Relaxed structures: InGa2P3

Biaxial strain was applied to InGa2P3 in the (100) plane. Positive strain is tensile. Indices refer to the conventional cell of the ordered crystal (Cmc21). On the hexagonal axes of the simpler crystal in which Ga and In aren't told apart, (100) is of the type {11-20}. The atoms and the rest of the lattice relaxed, so that the only stress is the imposed one.

InGa2P3 (Cmc21), -2.4% biaxial strain in the (100) plane, relaxed in r2SCAN:
{"group": "Cmc2_1", "cell": {"a": 4.003, "b": 20.069, "c": 6.352}, "sites": [["Ga", "4a", 0, 0.2212, 0.0018], ["Ga", "4a", 0, 0.4435, 0.5007], ["In", "4a", 0, 0.1122, 0.501], ["P", "4a", 0, 0.11, 0.1059], ["P", "4a", 0, 0.2305, 0.6332], ["P", "4a", 0, 0.449, 0.1354]]}

InGa2P3 (Cmc21), -2.4% biaxial strain in the (100) plane, relaxed in PBEsol:
{"group": "Cmc2_1", "cell": {"a": 3.996, "b": 19.995, "c": 6.327}, "sites": [["Ga", "4a", 0, 0.2212, 0.0017], ["Ga", "4a", 0, 0.4435, 0.5013], ["In", "4a", 0, 0.1124, 0.5012], ["P", "4a", 0, 0.1098, 0.1059], ["P", "4a", 0, 0.2307, 0.6328], ["P", "4a", 0, 0.4487, 0.1351]]}

InGa2P3 (Cmc21), -1.2% biaxial strain in the (100) plane, relaxed in r2SCAN:
{"group": "Cmc2_1", "cell": {"a": 3.969, "b": 20.316, "c": 6.43}, "sites": [["Ga", "4a", 0, 0.2215, 0.4987], ["Ga", "4a", 0, 0.4434, 0.0002], ["In", "4a", 0, 0.1118, 0], ["P", "4a", 0, 0.111, 0.3933], ["P", "4a", 0, 0.2292, 0.8663], ["P", "4a", 0, 0.4501, 0.3635]]}

InGa2P3 (Cmc21), -1.2% biaxial strain in the (100) plane, relaxed in PBEsol:
{"group": "Cmc2_1", "cell": {"a": 3.959, "b": 20.241, "c": 6.405}, "sites": [["Ga", "4a", 0, 0.2215, 0.0012], ["Ga", "4a", 0, 0.4433, 0.5003], ["In", "4a", 0, 0.1119, 0.5], ["P", "4a", 0, 0.111, 0.1068], ["P", "4a", 0, 0.2293, 0.6334], ["P", "4a", 0, 0.4499, 0.1363]]}

InGa2P3 (Cmc21), +1.2% biaxial strain in the (100) plane, relaxed in r2SCAN:
{"group": "Cmc2_1", "cell": {"a": 3.913, "b": 20.809, "c": 6.586}, "sites": [["Ga", "4a", 0, 0.2216, 0.0007], ["Ga", "4a", 0, 0.4434, 0.4984], ["In", "4a", 0, 0.1115, 0.4984], ["P", "4a", 0, 0.1123, 0.1079], ["P", "4a", 0, 0.2275, 0.6344], ["P", "4a", 0, 0.4515, 0.1382]]}

InGa2P3 (Cmc21), +1.2% biaxial strain in the (100) plane, relaxed in PBEsol:
{"group": "Cmc2_1", "cell": {"a": 3.9, "b": 20.733, "c": 6.56}, "sites": [["Ga", "4a", 0, 0.2217, 0.4995], ["Ga", "4a", 0, 0.4434, 0.0014], ["In", "4a", 0, 0.1116, 0.0017], ["P", "4a", 0, 0.1124, 0.3918], ["P", "4a", 0, 0.2274, 0.8658], ["P", "4a", 0, 0.4514, 0.3619]]}

InGa2P3 (Cmc21), +2.4% biaxial strain in the (100) plane, relaxed in r2SCAN:
{"group": "Cmc2_1", "cell": {"a": 3.89, "b": 21.056, "c": 6.664}, "sites": [["Ga", "4a", 0, 0.2216, 0.0005], ["Ga", "4a", 0, 0.4435, 0.4978], ["In", "4a", 0, 0.1114, 0.4978], ["P", "4a", 0, 0.1128, 0.1084], ["P", "4a", 0, 0.2268, 0.6346], ["P", "4a", 0, 0.4521, 0.1388]]}

InGa2P3 (Cmc21), +2.4% biaxial strain in the (100) plane, relaxed in PBEsol:
{"group": "Cmc2_1", "cell": {"a": 3.876, "b": 20.978, "c": 6.638}, "sites": [["Ga", "4a", 0, 0.2217, 0.0003], ["Ga", "4a", 0, 0.4435, 0.498], ["In", "4a", 0, 0.1115, 0.4977], ["P", "4a", 0, 0.1129, 0.1088], ["P", "4a", 0, 0.2267, 0.6345], ["P", "4a", 0, 0.452, 0.1387]]}

InGa2P3 (Cmc21), +2.4% biaxial strain in the (100) plane, other dimensions held, relaxed in r2SCAN:
{"group": "Cmc2_1", "cell": {"a": 3.939, "b": 21.056, "c": 6.664}, "sites": [["Ga", "4a", 0, 0.2215, 0.0009], ["Ga", "4a", 0, 0.4435, 0.4981], ["In", "4a", 0, 0.1114, 0.4985], ["P", "4a", 0, 0.1124, 0.1082], ["P", "4a", 0, 0.2272, 0.6342], ["P", "4a", 0, 0.4516, 0.1381]]}

InGa2P3 (Cmc21), +2.4% biaxial strain in the (100) plane, other dimensions held, relaxed in PBEsol:
{"group": "Cmc2_1", "cell": {"a": 3.928, "b": 20.978, "c": 6.638}, "sites": [["Ga", "4a", 0, 0.2216, 0.4994], ["Ga", "4a", 0, 0.4435, 0.0016], ["In", "4a", 0, 0.1114, 0.0015], ["P", "4a", 0, 0.1124, 0.3915], ["P", "4a", 0, 0.2271, 0.866], ["P", "4a", 0, 0.4515, 0.3621]]}
